Relaxed structures from a DFT study of interstitial Au in Si2ON2 (Cmc21)

They can include metastable forms and reference structures, such as a clean host or a free molecule. Learned potentials proposed many of the starting structures, and made any amorphous part.

A periodic cell (AuN32O16Si32, charge -1), relaxed in r2SCAN:
81
Lattice="8.8846 -5.5009 0 -8.8846 -5.5009 0 0 -5.5009 -9.712" pbc="T T T"
Si -7.298 -10.188 -9.697
Si -1.571 -10.173 -9.685
Si 1.572 -10.175 -9.686
Si 7.315 -10.181 -9.697
Si -2.895 -7.426 -9.71
Si 2.908 -7.432 -9.71
O -4.408 -12.68 -9.492
O 4.418 -12.668 -9.494
O 0.001 -9.869 -9.384
O 0.009 -15.765 -9.311
N -2.503 -14.448 -8.946
N 2.507 -14.443 -8.949
N -6.817 -11.674 -8.937
N 6.831 -11.67 -8.938
N -2.105 -11.596 -8.877
N 2.094 -11.607 -8.883
N -2.48 -8.912 -8.945
N 2.487 -8.919 -8.946
Si -1.591 -11.789 -7.261
Si 1.586 -11.792 -7.263
Si -6.026 -9.071 -7.278
Si -2.875 -9.064 -7.278
Si 2.88 -9.068 -7.278
Si 6.03 -9.072 -7.278
Si -1.578 -6.328 -7.301
Si 1.587 -6.331 -7.301
O 0.004 -6.676 -7.098
O -0.002 -12.037 -7.021
O -4.45 -9.369 -7.022
O 4.454 -9.375 -7.018
N -2.442 -13.078 -6.511
N 2.441 -13.077 -6.514
N -6.942 -10.32 -6.537
N -1.968 -10.295 -6.491
N 1.969 -10.298 -6.494
N 6.95 -10.318 -6.535
N -2.499 -7.56 -6.518
N 2.507 -7.562 -6.518
Si -2.92 -7.41 -4.86
Si 2.926 -7.413 -4.859
Si -1.581 -4.691 -4.862
Si 1.588 -4.691 -4.864
Si -1.571 -10.139 -4.833
Si 1.576 -10.141 -4.835
Si -6.073 -7.423 -4.848
Si 6.079 -7.423 -4.844
O 0.003 -9.801 -4.6
O -4.5 -7.132 -4.639
O 4.505 -7.134 -4.632
O 0.004 -4.439 -4.633
N -1.918 -11.66 -4.084
N 1.925 -11.662 -4.085
N -6.45 -8.914 -4.085
N -2.521 -8.916 -4.094
N 2.526 -8.918 -4.093
N 6.458 -8.915 -4.082
N -2.101 -6.129 -4.101
N 2.107 -6.131 -4.103
O 0.002 -6.634 -2.75
Si -1.573 -6.343 -2.467
Si 1.576 -6.341 -2.472
Si -2.909 -9.071 -2.427
Si 2.912 -9.07 -2.425
Si -7.307 -6.315 -2.408
Si 7.316 -6.311 -2.407
Si -2.823 -3.588 -2.42
Si 2.828 -3.592 -2.422
O 0.004 -12.134 -2.154
O -4.48 -9.446 -2.199
O 4.484 -9.434 -2.194
N -1.951 -10.297 -1.665
N 1.96 -10.302 -1.665
N -6.39 -7.572 -1.668
N 6.399 -7.569 -1.668
N -2.588 -7.532 -1.723
N 2.577 -7.535 -1.718
N -1.881 -4.827 -1.659
N 1.883 -4.828 -1.661
Au -0.016 -7.653 -0.239
Si -2.814 -7.426 -0.008
Si 2.83 -7.424 -0.009

A periodic cell (AuN64O32Si64, charge -3), relaxed in r2SCAN:
161
Lattice="-8.8846 0 9.712 8.8846 0 9.712 -8.8846 11.0019 0" pbc="T T T"
N -6.382 7.587 0.763
Au -0.005 2.374 2.149
Si -2.809 2.013 2.426
Si -5.995 7.436 2.433
Si -10.467 10.208 2.436
Si -7.303 10.205 2.436
O -4.427 7.111 2.672
O -8.885 9.899 2.707
N -2.081 0.644 3.233
N 2.078 0.644 3.23
N -2.472 3.524 3.171
N -6.931 6.198 3.187
N -6.396 8.935 3.185
Si -2.838 3.629 4.824
Si -1.485 6.311 4.832
Si -1.59 0.838 4.858
Si 1.588 0.837 4.857
Si -6.004 3.586 4.855
Si -7.305 6.339 4.861
Si -11.764 9.097 4.855
Si -6.005 9.095 4.855
O -0.001 1.06 5.1
O -4.437 3.879 5.099
O -8.884 6.661 5.092
O -4.432 9.411 5.089
N -6.383 2.075 5.604
N -2.443 2.118 5.617
N 2.443 2.116 5.616
N -6.935 4.828 5.607
N -6.383 7.584 5.612
N -2.493 7.569 5.592
N -10.856 10.333 5.632
N -6.915 10.331 5.63
N -2.034 4.888 5.666
Si -5.972 1.94 7.274
Si -2.823 1.964 7.275
Si 2.823 1.962 7.274
Si -7.304 4.681 7.29
Si -1.578 4.71 7.284
Si 1.579 4.708 7.284
Si -11.757 7.432 7.29
Si -6.011 7.431 7.289
Si -2.854 7.43 7.257
Si -10.46 10.185 7.292
Si -7.309 10.185 7.291
Si -1.587 10.19 7.262
O -4.394 1.643 7.493
O 4.395 1.64 7.491
O -8.886 4.36 7.497
O 0 4.389 7.513
O -4.433 7.125 7.523
O -8.885 9.849 7.524
N -6.814 0.651 8.012
N -1.922 0.703 8.043
N 1.923 0.701 8.042
N -6.372 3.439 8.028
N -10.836 6.195 8.029
N -6.933 6.193 8.028
N -11.39 8.948 8.043
N -6.379 8.947 8.041
N -2.476 8.932 8.035
N -2.462 3.452 8.061
N 2.463 3.45 8.06
N -1.943 6.207 8.062
N 1.945 6.205 8.062
O -8.884 1.065 9.486
Si -7.287 0.843 9.663
Si -1.573 0.845 9.719
Si 1.576 0.844 9.719
Si 7.288 0.847 9.665
Si -11.733 3.628 9.731
Si -6.038 3.626 9.732
Si -2.875 3.599 9.716
Si 2.876 3.598 9.716
Si -10.446 6.308 9.726
Si -7.322 6.307 9.725
Si 1.575 6.348 9.724
Si -1.574 6.35 9.724
Si -14.913 9.096 9.705
Si -11.759 9.076 9.719
Si -6.009 9.075 9.718
Si -2.855 9.098 9.706
O -4.438 3.932 9.941
O 4.437 3.94 9.94
O -8.884 6.748 9.858
O -13.337 9.422 9.944
O -4.432 9.423 9.942
O 0.002 1.163 9.98
O 0.001 6.674 9.982
N -6.314 2.051 10.414
N 6.308 2.051 10.411
N -2.497 2.088 10.47
N 2.501 2.086 10.469
N -10.801 4.829 10.464
N -6.968 4.829 10.464
N -1.941 4.838 10.477
N 1.938 4.835 10.476
N -11.387 7.575 10.459
N -6.381 7.574 10.457
N -2.5 7.589 10.475
N -15.848 10.333 10.464
N -10.836 10.334 10.461
N -6.933 10.333 10.461
N -1.922 10.336 10.465
Si -2.896 1.949 12.139
Si 2.901 1.949 12.139
Si -6.071 2.01 12.138
Si -1.576 4.693 12.148
Si 1.576 4.691 12.147
Si -11.713 7.393 12.143
Si -6.055 7.392 12.142
Si -2.889 7.438 12.145
Si -10.469 10.188 12.137
Si -7.3 10.187 12.136
Si -10.016 4.665 12.225
Si -7.753 4.666 12.225
O -4.467 1.692 12.377
O 4.47 1.695 12.378
O 0 4.382 12.393
O -4.456 7.11 12.383
O -8.884 9.9 12.376
N -1.967 0.7 12.885
N 1.97 0.698 12.885
N -2.483 3.447 12.899
N 2.484 3.447 12.899
N -6.416 3.52 12.882
N -10.746 6.228 12.884
N -7.021 6.226 12.883
N -1.952 6.2 12.9
N -11.393 8.949 12.874
N -6.376 8.948 12.873
N -2.488 8.936 12.898
O -8.883 4.631 13.659
Si -6.048 3.627 14.535
Si -7.401 6.308 14.544
Si -1.58 0.837 14.557
Si 1.582 0.836 14.556
Si -2.88 3.587 14.567
Si -1.579 6.341 14.574
Si -11.742 9.063 14.551
Si -6.028 9.061 14.55
O 0.001 1.162 14.778
O -4.449 3.877 14.806
O -4.453 9.409 14.8
O -8.884 6.824 15.025
N -2.499 2.077 15.317
N -1.952 4.831 15.319
N -6.391 7.566 15.303
N -2.5 7.586 15.324
N -10.826 10.324 15.297
N -6.943 10.322 15.296
N -6.85 4.886 15.378
Si -2.912 1.941 16.987
Si -1.582 4.682 17.002
Si -6.03 7.428 16.968
Si -7.297 10.187 16.974
O -4.451 7.124 17.234
O -8.884 9.919 17.206
N -2.066 0.655 17.726
N -2.515 3.441 17.739
N -6.408 8.93 17.746

A periodic cell (AuN64O32Si64, charge -3), relaxed in r2SCAN:
161
Lattice="-8.8846 0 9.712 8.8846 0 9.712 -8.8846 11.0019 0" pbc="T T T"
Si -2.902 3.634 0.033
N -6.381 7.578 0.763
Si -2.865 1.988 2.424
Si -5.994 7.438 2.435
Si -10.453 10.228 2.442
Si -7.32 10.206 2.429
O -4.425 7.111 2.68
O -8.884 9.888 2.76
N -2.106 0.649 3.247
N 2.046 0.656 3.211
N -2.494 3.491 3.186
N -6.933 6.202 3.192
N -6.39 8.944 3.18
Si 1.579 0.835 4.846
Si -2.846 3.623 4.841
Si -1.509 6.326 4.837
Si -1.599 0.845 4.857
Si -6.008 3.584 4.857
Si -7.306 6.337 4.867
Si -11.755 9.105 4.861
Si -6.01 9.095 4.853
O -0.006 1.098 5.053
O -4.441 3.889 5.106
O -8.884 6.654 5.103
O -4.438 9.414 5.098
N -6.372 2.067 5.601
N -2.432 2.126 5.633
N 2.447 2.1 5.616
N -6.938 4.824 5.614
N -6.383 7.584 5.614
N -2.491 7.577 5.605
N -10.847 10.342 5.642
N -6.932 10.33 5.623
N -2.019 4.886 5.661
Si -5.944 1.93 7.267
Si -2.793 1.977 7.291
Si 2.828 1.954 7.278
Si -7.309 4.671 7.295
Si -1.575 4.723 7.29
Si 1.577 4.701 7.277
Si -11.747 7.44 7.303
Si -6.009 7.433 7.292
Si -2.849 7.448 7.277
Si -10.457 10.19 7.302
Si -7.308 10.183 7.291
Si -1.576 10.231 7.309
O 4.395 1.648 7.499
O -4.363 1.689 7.497
O -8.89 4.361 7.508
O 0 4.399 7.511
O -4.43 7.133 7.528
O -8.883 9.845 7.532
N -6.684 0.595 8.008
N 1.922 0.698 8.044
N -6.378 3.424 8.031
N -6.934 6.19 8.031
N -6.374 8.95 8.043
N -2.461 8.943 8.049
N -1.908 0.708 8.058
N 6.816 0.667 8.088
N 2.451 3.443 8.057
N -2.436 3.461 8.078
N -10.824 6.204 8.05
N -1.946 6.214 8.07
N 1.953 6.192 8.056
N -11.391 8.958 8.057
O -8.802 1.075 9.158
Si -7.265 0.835 9.626
Si -1.567 0.846 9.736
Si 1.582 0.839 9.723
Si -6.023 3.614 9.727
Si -2.858 3.607 9.729
Si 2.852 3.608 9.716
Si -10.453 6.308 9.748
Si -7.306 6.304 9.728
Si 1.567 6.348 9.719
Si -1.579 6.366 9.734
Si -14.919 9.088 9.703
Si -11.764 9.085 9.733
Si -5.99 9.082 9.719
Si -2.829 9.135 9.719
Si 7.426 0.936 9.781
O -4.427 3.926 9.936
O 4.397 4.013 9.94
O -8.877 6.698 9.918
O 0.009 1.153 9.995
O -0.002 6.694 9.969
O -13.344 9.42 9.952
O -4.418 9.438 9.95
N -6.304 2.042 10.419
N 6.171 2.048 10.403
N -2.479 2.097 10.488
N 2.497 2.091 10.472
N -10.841 4.837 10.496
N -6.93 4.831 10.475
N 1.898 4.832 10.477
N -1.94 4.852 10.494
N -11.378 7.587 10.474
N -6.371 7.575 10.453
N -2.499 7.607 10.485
N -15.868 10.324 10.456
N -10.848 10.344 10.481
N -6.923 10.331 10.465
N -1.87 10.351 10.474
Au -9.007 2.407 11.482
Si 2.871 1.948 12.147
Si -6.04 1.973 12.132
Si -6.051 7.382 12.136
Si -7.304 10.177 12.136
Si -2.875 1.949 12.158
Si -10.086 4.595 12.229
Si -7.709 4.604 12.213
Si -1.585 4.704 12.167
Si 1.56 4.698 12.153
Si -11.713 7.394 12.156
Si -2.888 7.454 12.153
Si -10.468 10.186 12.154
O -4.447 1.667 12.391
O 4.428 1.675 12.432
O -0.011 4.389 12.419
O -4.456 7.107 12.39
O -8.886 9.872 12.367
N -1.948 0.702 12.909
N 1.937 0.695 12.884
N -6.444 3.463 12.881
N -2.486 3.451 12.918
N 2.469 3.451 12.902
N -10.747 6.205 12.881
N -7.024 6.195 12.864
N -1.959 6.21 12.915
N -11.388 8.946 12.897
N -6.381 8.933 12.873
N -2.487 8.95 12.905
O -8.895 4.575 13.538
Si -6.054 3.605 14.535
Si -7.378 6.312 14.535
Si -6.018 9.057 14.546
Si -1.579 0.845 14.59
Si 1.578 0.828 14.563
Si -2.884 3.586 14.59
Si -1.582 6.346 14.587
Si -11.741 9.081 14.575
O 0.005 1.165 14.812
O -4.461 3.881 14.792
O -4.448 9.406 14.806
O -8.881 6.789 14.979
N -2.498 2.085 15.349
N -1.965 4.84 15.34
N -6.379 7.554 15.297
N -2.489 7.598 15.34
N -10.835 10.339 15.332
N -6.939 10.309 15.287
N -6.88 4.865 15.356
Si -2.898 1.929 17.036
Si -1.589 4.684 17.021
Si -6.018 7.414 16.969
Si -7.277 10.176 16.97
O -4.439 7.113 17.233
O -8.867 9.919 17.186
N -6.406 8.904 17.744
N -2.531 3.458 17.763

A periodic cell (AuN32O16Si32, charge -3), relaxed in r2SCAN:
81
Lattice="8.8846 -5.5009 0 -8.8846 -5.5009 0 0 -5.5009 -9.712" pbc="T T T"
Si -1.39 -15.453 -9.663
Si -2.897 -12.87 -9.694
O -4.467 -12.474 -9.69
Si 1.637 -10.242 -9.709
Si -1.559 -10.137 -9.68
Si -2.835 -7.318 -9.691
O 4.438 -12.725 -9.534
O 0.051 -9.899 -9.495
N 2.49 -14.523 -9.006
N 2.039 -11.701 -8.96
N 2.559 -8.981 -8.965
N 6.018 -8.939 -8.989
N -6.734 -11.737 -8.871
N -2.083 -11.562 -8.905
N 6.794 -11.517 -8.912
N -2.388 -8.822 -8.944
Au -0.191 -13.565 -8.629
Si 1.217 -11.993 -7.259
Si 2.812 -9.164 -7.266
Si -6.023 -9.101 -7.317
Si -2.824 -9.043 -7.294
Si 5.908 -9.022 -7.292
Si 1.581 -6.363 -7.289
Si -1.616 -6.238 -7.311
Si -1.359 -11.886 -7.212
O -4.423 -9.343 -7.104
O -0.024 -6.575 -7.102
O 4.371 -9.402 -6.864
N 2.42 -13.13 -6.552
N 1.841 -10.386 -6.589
N -2.553 -13.018 -6.526
N -6.885 -10.372 -6.523
N -1.908 -10.271 -6.546
N 6.893 -10.247 -6.517
N 2.404 -7.646 -6.511
N -2.481 -7.517 -6.526
O -0.065 -11.946 -6.063
Si 1.506 -10.243 -4.912
Si -1.553 -10.138 -4.876
Si -6.036 -7.453 -4.913
Si 2.838 -7.493 -4.869
Si -2.867 -7.384 -4.867
Si 6.002 -7.36 -4.861
Si 1.587 -4.708 -4.872
Si -1.586 -4.61 -4.867
O -4.46 -7.123 -4.67
O 4.402 -7.144 -4.612
O 0.013 -4.384 -4.64
O -0.003 -9.766 -4.498
N 1.99 -11.708 -4.126
N -2.073 -11.574 -4.066
N -6.382 -8.967 -4.119
N 2.496 -9.006 -4.133
N -2.47 -8.867 -4.106
N 6.458 -8.842 -4.077
N 1.94 -6.224 -4.115
N -1.999 -6.105 -4.093
Si 2.909 -9.121 -2.473
Si -7.304 -6.363 -2.479
O -0.008 -12.146 -2.398
Si -2.834 -9.017 -2.423
Si 1.579 -6.362 -2.442
Si -1.589 -6.265 -2.425
Si 7.312 -6.212 -2.422
Si 2.873 -3.6 -2.447
Si -2.805 -3.482 -2.41
O -4.426 -9.345 -2.229
O 4.503 -9.326 -2.232
O -0.01 -6.601 -2.237
N 2.098 -10.41 -1.709
N -1.901 -10.213 -1.663
N -6.476 -7.639 -1.672
N 2.467 -7.63 -1.703
N -2.488 -7.501 -1.673
N 6.434 -7.48 -1.65
N 1.997 -4.869 -1.69
N -1.909 -4.745 -1.663
O 0.109 -10.759 -0.084
Si 2.851 -7.472 -0.015
Si -7.228 -4.846 -0.048
Si 2.901 -1.977 -0.018

A periodic cell (AuN64O32Si64, charge -3), relaxed in r2SCAN:
161
Lattice="-8.8846 0 9.712 8.8846 0 9.712 -8.8846 11.0019 0" pbc="T T T"
N -6.349 7.512 0.751
Si -2.957 1.975 2.41
Si -5.992 7.397 2.431
Si -7.277 10.151 2.414
O -8.876 9.889 2.606
O -4.415 7.108 2.658
N 1.979 0.645 3.187
N -1.98 0.734 3.181
N -2.542 3.472 3.188
N -6.929 6.162 3.184
N -6.413 8.883 3.205
Si 1.578 0.819 4.842
Si -1.58 0.881 4.832
Si -6.029 3.562 4.849
Si -2.876 3.624 4.843
Si -1.533 6.347 4.844
Si -11.746 9.117 4.848
Si -7.309 6.314 4.857
Si -6.021 9.059 4.86
O 0.006 1.131 5.087
O -4.467 3.89 5.113
O -8.881 6.658 5.083
O -4.456 9.403 5.101
N -6.385 2.046 5.594
N -2.454 2.129 5.624
N 2.493 2.058 5.606
N -6.961 4.799 5.604
N -2.032 4.892 5.647
N -6.377 7.547 5.616
N -2.483 7.608 5.613
N -6.944 10.306 5.607
N -10.847 10.373 5.609
Si -5.972 1.911 7.26
Si 2.871 1.922 7.273
Si -2.822 1.977 7.283
Si -7.321 4.654 7.285
Si -1.593 4.739 7.282
Si 1.561 4.668 7.262
Si -6.007 7.411 7.291
Si -11.734 7.452 7.286
Si -2.847 7.493 7.287
Si -10.449 10.218 7.269
Si -7.302 10.172 7.28
O -4.389 1.647 7.501
O 4.443 1.623 7.506
O -8.905 4.364 7.497
O -0.021 4.392 7.5
O -4.423 7.146 7.532
O -8.88 9.877 7.513
N -6.786 0.606 7.992
N -1.911 0.725 8.045
N 1.968 0.667 8.042
N -6.388 3.407 8.02
N 2.428 3.401 8.04
N -10.817 6.221 8.045
N -6.926 6.165 8.024
N 1.956 6.161 8.04
N -6.404 8.92 8.034
N -11.342 8.963 8.027
N -2.471 3.477 8.058
N -1.941 6.243 8.058
N -2.485 9.003 8.052
O -8.738 0.271 9.639
Si -7.194 0.668 9.665
Si 1.602 0.825 9.714
Si -1.543 0.868 9.719
Si -6.032 3.564 9.715
Si -2.859 3.608 9.72
Si 2.821 3.588 9.703
Si -10.464 6.308 9.743
Si -7.285 6.274 9.719
Si 1.56 6.315 9.705
Si -1.585 6.397 9.727
Si -14.824 9.007 9.699
Si -11.674 9.087 9.705
Si -6.025 9.063 9.709
Si -2.86 9.198 9.728
Si 7.524 1.052 9.768
Si 5.904 3.63 9.76
O -4.437 3.844 9.938
O 4.333 4.097 9.873
O -8.87 6.586 9.928
O -13.253 9.322 9.884
O -4.465 9.412 9.929
O 0.033 1.185 9.954
O -0.001 6.698 9.962
N -6.366 2.001 10.419
N 5.972 2.049 10.424
N -2.454 2.11 10.482
N 2.531 2.062 10.476
N -6.843 4.834 10.478
N 1.836 4.785 10.46
N -10.988 4.903 10.527
N -1.967 4.878 10.478
N -11.294 7.622 10.486
N -6.398 7.563 10.45
N -2.493 7.65 10.473
N -15.555 10.274 10.542
N -6.959 10.308 10.46
N -10.812 10.367 10.47
N -2.037 10.459 10.496
Au -9.091 2.944 10.817
Si -6.044 1.924 12.12
Si -2.877 1.955 12.145
Si 1.532 4.667 12.142
Si -11.708 7.419 12.146
Si -6.057 7.359 12.126
Si -2.887 7.482 12.137
Si -7.325 10.152 12.135
Si -1.583 10.248 12.104
Si 2.857 1.913 12.162
Si -7.67 4.53 12.173
Si -10.224 4.597 12.217
Si -1.61 4.718 12.152
Si -10.471 10.201 12.153
O -4.449 1.628 12.359
O -0.043 4.381 12.417
O -4.454 7.117 12.371
O -8.903 9.846 12.385
O 4.387 1.606 12.575
N -7.017 6.149 12.847
N -1.944 0.719 12.903
N 1.903 0.669 12.877
N -6.453 3.404 12.881
N 2.445 3.424 12.894
N -2.521 3.468 12.901
N -10.771 6.216 12.888
N -1.964 6.229 12.9
N -6.397 8.906 12.868
N -11.406 8.969 12.896
N -2.481 8.977 12.898
O -8.932 4.559 13.377
Si -6.053 3.573 14.528
Si -7.372 6.289 14.519
Si -6.014 9.037 14.536
Si 1.57 0.8 14.559
Si -1.588 0.862 14.587
Si -2.893 3.607 14.58
Si -1.581 6.358 14.571
Si -11.755 9.105 14.577
O 0.001 1.143 14.815
O -4.472 3.897 14.784
O -4.445 9.391 14.793
O -8.882 6.745 14.95
N -2.491 2.117 15.339
N -6.918 4.821 15.33
N -1.977 4.86 15.332
N -6.375 7.527 15.285
N -2.475 7.614 15.326
N -6.919 10.292 15.285
N -10.876 10.374 15.336
Si -2.855 1.962 17.038
Si -1.604 4.697 17.019
Si -6.015 7.392 16.959
Si -7.293 10.139 16.961
Si -10.439 10.258 17.017
O -8.874 9.824 17.077
O -4.428 7.12 17.216
N -6.394 8.886 17.746
N -1.883 0.768 17.76
N -2.561 3.495 17.771

A periodic cell (AuN32O16Si32, charge -2, atomic moments summing to 0.4 μB), relaxed in r2SCAN:
81
Lattice="8.8846 -5.5009 0 -8.8846 -5.5009 0 0 -5.5009 -9.712" pbc="T T T"
Si 2.84 -12.977 -9.709
Si 1.578 -10.192 -9.706
Si 7.301 -10.192 -9.71
Si -2.858 -7.465 -9.708
O -0.001 -15.413 -9.465
O 4.433 -12.709 -9.499
O -4.434 -12.612 -9.515
O 0.001 -9.888 -9.447
N -2.478 -14.438 -8.956
N -6.929 -11.713 -8.953
N 1.992 -11.695 -8.951
N 6.872 -11.684 -8.95
N 2.497 -8.95 -8.961
N 2.476 -14.473 -8.933
N -1.946 -11.694 -8.94
N -2.48 -8.957 -8.931
Si -1.535 -11.87 -7.264
Si 1.633 -11.848 -7.283
Si -6.016 -9.136 -7.274
Si -2.862 -9.125 -7.27
Si 2.855 -9.063 -7.277
Si 6.04 -9.047 -7.269
Si 1.533 -6.38 -7.281
Si -1.634 -6.339 -7.287
O 0.059 -12.121 -7.08
O 4.448 -9.321 -7.083
O -0.061 -6.62 -7.106
O -4.439 -9.446 -7.047
N -2.302 -13.151 -6.477
N 2.516 -13.118 -6.523
N -6.957 -10.36 -6.534
N 2.032 -10.373 -6.522
N 6.87 -10.36 -6.525
N -1.918 -10.344 -6.522
N 2.285 -7.671 -6.493
N -2.511 -7.606 -6.52
O 4.43 -6.91 -5.601
Si -1.515 -10.196 -4.856
Si 1.636 -10.171 -4.864
Si 2.997 -7.367 -4.858
Si -1.611 -4.663 -4.869
Si 1.53 -4.703 -4.866
Si -6.01 -7.464 -4.846
Si -2.852 -7.449 -4.842
Si 5.855 -7.367 -4.822
O -0.035 -4.296 -4.651
O 0.058 -9.814 -4.644
O -4.432 -7.143 -4.594
N 1.806 -6.238 -4.165
N -1.834 -11.717 -4.141
N 1.957 -11.708 -4.111
N -6.38 -8.981 -4.102
N -2.469 -8.961 -4.093
N 2.606 -8.959 -4.121
N 6.302 -8.963 -4.125
N -1.93 -6.196 -4.109
Au 4.4 -6.444 -2.948
Si 1.613 -6.327 -2.45
Si -2.839 -9.067 -2.414
Si 2.906 -9.078 -2.435
Si -7.303 -6.339 -2.435
Si -1.545 -6.307 -2.431
Si 7.318 -6.334 -2.447
Si -2.908 -3.554 -2.445
Si 2.894 -3.615 -2.423
O 0.011 -12.109 -2.186
O 0.02 -6.572 -2.179
O -4.414 -9.096 -2.043
O -4.439 -3.966 -2.029
N -1.936 -10.325 -1.671
N 1.97 -10.345 -1.68
N -6.445 -7.601 -1.673
N -2.396 -7.573 -1.658
N -1.96 -4.818 -1.677
N 1.927 -4.812 -1.661
N 2.325 -7.669 -1.61
N 6.534 -7.632 -1.615
Si -2.85 -7.432 -0.008
Si -7.307 -4.71 -0.011
Si -1.575 -4.692 -0.005
Si 2.87 -1.947 -0.019

A periodic cell (AuN32O16Si32, charge -2, atomic moments summing to 0.6 μB), relaxed in r2SCAN:
81
Lattice="8.8846 -5.5009 0 -8.8846 -5.5009 0 0 -5.5009 -9.712" pbc="T T T"
Si 1.37 -15.542 -9.704
Si -2.934 -12.994 -9.691
Si -1.59 -10.264 -9.696
Si 1.591 -10.169 -9.709
Si -2.838 -7.479 -9.696
Si 2.859 -7.382 -9.691
Si 7.414 -10.148 -9.639
O 4.464 -12.663 -9.515
O -0.004 -9.932 -9.487
O -4.472 -12.623 -9.31
N 2.506 -14.415 -8.956
N -6.952 -11.647 -9.001
N -1.985 -11.754 -8.918
N 2.007 -11.663 -8.95
N 6.911 -11.736 -8.937
N -2.477 -8.997 -8.927
N 6.316 -9.001 -8.918
N 2.457 -8.905 -8.941
O -0.043 -15.719 -8.751
Si -1.565 -11.903 -7.271
Si 1.6 -11.824 -7.293
Si -5.999 -9.08 -7.309
Si -2.847 -9.137 -7.259
Si 2.864 -9.054 -7.285
Si -1.543 -6.39 -7.287
Si 1.55 -6.303 -7.338
Si 6.013 -9.159 -7.246
O 0.029 -12.161 -7.06
O -4.431 -9.419 -7.026
O 4.423 -9.409 -6.988
O 0.021 -6.755 -6.968
N -6.917 -10.312 -6.559
N 2.529 -7.533 -6.554
N -2.412 -13.171 -6.487
N 2.522 -13.063 -6.537
N -1.957 -10.406 -6.495
N 1.942 -10.308 -6.533
N -2.452 -7.65 -6.499
N -1.996 -4.925 -6.482
Si 1.592 -10.163 -4.857
Si -6.004 -7.422 -4.865
Si 2.951 -7.417 -4.897
Si 1.615 -4.673 -4.895
Si -1.559 -10.244 -4.828
Si -2.84 -7.496 -4.826
Si 6.112 -7.524 -4.819
Si -1.546 -4.803 -4.822
O 0.028 -4.423 -4.719
O 0.012 -9.888 -4.617
O -4.424 -7.171 -4.63
O 4.536 -7.207 -4.633
N -1.88 -11.763 -4.064
N 1.992 -11.665 -4.104
N -2.476 -9.014 -4.073
N 6.471 -9.024 -4.059
N -6.437 -8.895 -4.097
N 2.498 -8.904 -4.12
N 2.176 -6.109 -4.135
N -1.946 -6.281 -4.048
O 0.128 -6.13 -2.587
Si 1.712 -6.226 -2.493
Si -2.902 -9.166 -2.402
Si 2.885 -9.072 -2.44
Si 7.353 -6.39 -2.375
Si -7.237 -6.309 -2.413
Si -2.82 -3.676 -2.398
Si 2.904 -3.564 -2.44
Si -1.491 -6.501 -2.339
O 4.423 -4.09 -2.319
O 0.067 -12.151 -2.16
O 4.463 -9.367 -2.228
N 2.03 -10.333 -1.671
N -6.297 -7.557 -1.678
N -2.831 -7.594 -1.699
N 2.534 -7.528 -1.711
N -2.003 -10.427 -1.614
N 6.479 -7.676 -1.641
N -2.013 -4.952 -1.614
N 2.056 -4.787 -1.623
Au -0.126 -8.317 -1.061
Si 2.878 -7.43 -0.016
